Relaxed structures: TlGaF6

In TlGaF6, one Ga atom in 4 was replaced by Al, Si or Zn. All runs used one cell of 32 atoms, in which the atoms and the lattice relaxed.

TlGaF6 (R-3), relaxed in r2SCAN+D3(BJ):
{"group": "R-3", "cell": {"a": 5.056, "c": 14.148}, "sites": [["F", "18f", 0.0004, 0.6961, 0.4225], ["Ga", "3b", 0, 0, 0.5], ["Tl", "3a", 0, 0, 0]]}

Al substituting for Ga in TlGaF6 (R-3), 1 in 4, relaxed in r2SCAN:
{"group": "R-3", "cell": {"a": 10.188, "c": 14.063}, "sites": [["Al", "3b", 0, 0, 0.5], ["F", "18f", 0.0007, 0.3504, 0.4212], ["F", "18f", 0.0098, 0.8599, 0.4255], ["F", "18f", 0.0147, 0.8316, 0.7555], ["F", "18f", 0.015, 0.1808, 0.9105], ["Ga", "9d", 0, 0.5, 0.5], ["Tl", "3a", 0, 0, 0], ["Tl", "9e", 0, 0.5, 0]]}

Al substituting for Ga in TlGaF6 (R-3), 1 in 4, relaxed in PBEsol:
{"group": "R-3", "cell": {"a": 10.338, "c": 14.013}, "sites": [["Al", "3b", 0, 0, 0.5], ["F", "18f", 0.004, 0.3532, 0.4209], ["F", "18f", 0.0134, 0.8631, 0.4252], ["F", "18f", 0.014, 0.8283, 0.7555], ["F", "18f", 0.0178, 0.1804, 0.9107], ["Ga", "9d", 0, 0.5, 0.5], ["Tl", "3a", 0, 0, 0], ["Tl", "9e", 0, 0.5, 0]]}

Al substituting for Ga in TlGaF6 (R-3), 1 in 4, relaxed in r2SCAN+D3(BJ):
{"group": "R-3", "cell": {"a": 10.083, "c": 14.064}, "sites": [["Al", "3b", 0, 0, 0.5], ["F", "18f", 0.0025, 0.6527, 0.5787], ["F", "18f", 0.0065, 0.8568, 0.4256], ["F", "18f", 0.0122, 0.1811, 0.9104], ["F", "18f", 0.0152, 0.835, 0.7554], ["Ga", "9d", 0, 0.5, 0.5], ["Tl", "3a", 0, 0, 0], ["Tl", "9e", 0, 0.5, 0]]}

Si substituting for Ga in TlGaF6 (R-3), 1 in 4, spin-polarized, relaxed in r2SCAN:
{"group": "R-3", "cell": {"a": 10.217, "c": 14.152}, "sites": [["F", "18f", 0.0006, 0.3487, 0.4229], ["F", "18f", 0.0007, 0.136, 0.5692], ["F", "18f", 0.0162, 0.1823, 0.9105], ["F", "18f", 0.0162, 0.833, 0.7547], ["Ga", "9d", 0, 0.5, 0.5], ["Si", "3b", 0, 0, 0.5], ["Tl", "3a", 0, 0, 0], ["Tl", "9e", 0, 0.5, 0]]}

Si substituting for Ga in TlGaF6 (R-3), 1 in 4, spin-polarized, relaxed in PBEsol:
{"group": "R-3", "cell": {"a": 10.387, "c": 14.113}, "sites": [["F", "18f", 0.0034, 0.8675, 0.4304], ["F", "18f", 0.0052, 0.3528, 0.4221], ["F", "18f", 0.0144, 0.828, 0.755], ["F", "18f", 0.0198, 0.1818, 0.9105], ["Ga", "9d", 0, 0.5, 0.5], ["Si", "3b", 0, 0, 0.5], ["Tl", "3a", 0, 0, 0], ["Tl", "9e", 0, 0.5, 0]]}

Si substituting for Ga in TlGaF6 (R-3), 1 in 4, spin-polarized, relaxed in r2SCAN+D3(BJ):
{"group": "R-3", "cell": {"a": 10.105, "c": 14.146}, "sites": [["F", "18f", 0.003, 0.6547, 0.5769], ["F", "18f", 0.0041, 0.1391, 0.5692], ["F", "18f", 0.0129, 0.1827, 0.9106], ["F", "18f", 0.0169, 0.8368, 0.7545], ["Ga", "9d", 0, 0.5, 0.5], ["Si", "3b", 0, 0, 0.5], ["Tl", "3a", 0, 0, 0], ["Tl", "9e", 0, 0.5, 0]]}

Zn substituting for Ga in TlGaF6 (R-3), 1 in 4, spin-polarized, relaxed in r2SCAN:
{"group": "R-3", "cell": {"a": 10.227, "c": 14.177}, "sites": [["F", "18f", 0.0029, 0.8477, 0.4205], ["F", "18f", 0.0032, 0.3508, 0.4229], ["F", "18f", 0.0145, 0.8303, 0.7561], ["F", "18f", 0.0179, 0.1811, 0.9109], ["Ga", "9d", 0, 0.5, 0.5], ["Tl", "3a", 0, 0, 0], ["Tl", "9e", 0, 0.5, 0], ["Zn", "3b", 0, 0, 0.5]]}

Zn substituting for Ga in TlGaF6 (R-3), 1 in 4, spin-polarized, relaxed in PBEsol:
{"group": "R-3", "cell": {"a": 10.393, "c": 14.115}, "sites": [["F", "18f", 0.0065, 0.3537, 0.4228], ["F", "18f", 0.0076, 0.8512, 0.4202], ["F", "18f", 0.0144, 0.827, 0.7558], ["F", "18f", 0.021, 0.1807, 0.9112], ["Ga", "9d", 0, 0.5, 0.5], ["Tl", "3a", 0, 0, 0], ["Tl", "9e", 0, 0.5, 0], ["Zn", "3b", 0, 0, 0.5]]}

Zn substituting for Ga in TlGaF6 (R-3), 1 in 4, spin-polarized, relaxed in r2SCAN+D3(BJ):
{"group": "R-3", "cell": {"a": 10.117, "c": 14.183}, "sites": [["F", "18f", 0.0001, 0.6523, 0.5771], ["F", "18f", 0.0007, 0.1555, 0.5796], ["F", "18f", 0.0147, 0.8336, 0.7562], ["F", "18f", 0.0149, 0.1815, 0.911], ["Ga", "9d", 0, 0.5, 0.5], ["Tl", "3a", 0, 0, 0], ["Tl", "9e", 0, 0.5, 0], ["Zn", "3b", 0, 0, 0.5]]}
